Crystal record: ZrAl2Sn (Pmm2)

The starting structure is that of HfZr (P-6m2), with Hf replaced by Al and half of the Zr replaced by Sn in one ordered arrangement.

The geometry is from PBE (VASP, 450 eV cutoff) under symmetry constraints. Values from the machine-learned potential PET-OMat-S follow a separate relaxation.

Computing times, on virtual CPUs of a shared server
Method | k-points | One run
PBE (VASP) | 12×7×7 | not given
MS2 (GPAW) | 12×7×7 | 2.5 min on 8 CPUs
PET-OMat-S | n/a | under 1 s on 1 CPU
One run is the wall time to compute the 4-atom cell from scratch, at fixed geometry with those k-points, plus any analysis of its bands, orbitals and charges, which differs between methods.

A machine-learned potential finds that this structure, once disturbed, distorts and gains at least 7 meV per atom. The density of states is a broadened average over interpolated bands, and can be 20% or more from the value at the Fermi level itself. The Fermi velocity is from interpolated bands, which at times puts it 10 to 20% too low.

The crystal is orthorhombic (Pmm2). Its primitive cell in extended XYZ format, in Å:
4
Lattice="3.0777 0 0 0 5.0769 0 0 0 5.1767" pbc="T T T"
Al 1.539 2.538 0.915
Al 0 2.538 3.438
Zr 1.539 0 2.554
Sn 0 0 5.171

Property | Method and value
Formation energy (eV/atom) | PBE gives −0.183, PET-OMat-S gives −0.177
Volume per atom (Å³) | PBE gives 20.22, PET-OMat-S gives 20.37
Bulk modulus (GPa) | PBE gives 84, PET-OMat-S gives 79
Density of states at E_F (states/eV per atom) | PBE gives 0.42
Shear modulus (GPa) | PBE gives 44, PET-OMat-S gives 43
Debye temperature from elasticity (K) | PBE gives 348, PET-OMat-S gives 341
Highest phonon at Γ (cm⁻¹) | PBE gives 245, PET-OMat-S gives 256
Mean Fermi velocity (10⁵ m/s) | PBE gives 4.8

It has no band gap in PBE. With 16×10×9 k-points in place of 12×7×7, PBE gives a mean Fermi velocity of 5.2 × 10⁵ m/s.

At 0 K, PBE finds no imaginary vibration at the zone centre, though PET-OMat-S finds it unstable, with imaginary vibration in a supercell of 64 atoms (down to 53i cm⁻¹).